Monoclinic AlBiSe3 from first principles

This crystal was modelled from AlAsSe3 (C2/m) by replacing As by Bi.

Method
Our DFT code relaxed the cell in rVV10, with our DFT code's soft PAW datasets, plane waves to 420 eV, Gaussian smearing of 0.02 eV. That geometry also served for the hybrid HSE06+D3(BJ) (VASP).

Computing times, on virtual CPUs of a shared Intel Xeon server
Method | k-points | One run
rVV10 (our DFT code) | 8×8×8 | 4.1 min on 4 CPUs
SCAN0 (VASP) | 4×4×4 | not given
HSE06+D3(BJ) (VASP) | 4×4×4 | not given
One run is the wall time to compute the 10-atom cell from scratch, at fixed geometry with those k-points, plus any analysis of its bands, orbitals and charges, which differs between methods.

The cell's proportions changed by 28% as it relaxed. Spin-orbit coupling is left out of the properties listed below, though the crystal holds Bi. The geometry comes from the rVV10 functional, which tends to make lattice constants too large, by up to about 3%.

Structure
{"space_group": "C2/m (No. 12)", "abc_angstrom": [15.432, 3.748, 10.953], "angles": [90, 110.61, 90], "sites": [["Al", "4i", 0.1768, 0, 0.3717], ["Bi", "4i", 0.4439, 0, 0.2458], ["Se", "4i", 0.8536, 0, 0.0709], ["Se", "4i", 0.3461, 0, 0.4648], ["Se", "4i", 0.6243, 0, 0.2069]]}

Stability
At 0 K, rVV10 finds it unstable against strain.

Properties
Method | Band gap (eV) | Formation energy (eV/atom) | Volume per atom (Å³) | Harmonic-mean electron mass (m_e)
rVV10 | 0.87 | −0.428 | 29.65 | 0.865
HSE06+D3(BJ) | 1.59 | n/a | n/a | n/a

In rVV10 the gap is indirect; the valence edge is mainly Se p; the conduction edge is mainly Se p and Bi p. SCAN0 typically makes a semiconductor's gap 0.7 eV too wide. The hybrid SCAN0 in the program VASP disagrees on the band gap, giving 2.35 eV. The machine-learned potential MACE-MPA-0+D3(BJ) disagrees on the volume per atom, giving 27.55 Å³. r2SCAN+D3(BJ) in our DFT code has no result, as it relaxes the crystal to another structure. The hybrid HSE06+D3(BJ) in our DFT code has no result, as it relaxes the crystal to another structure.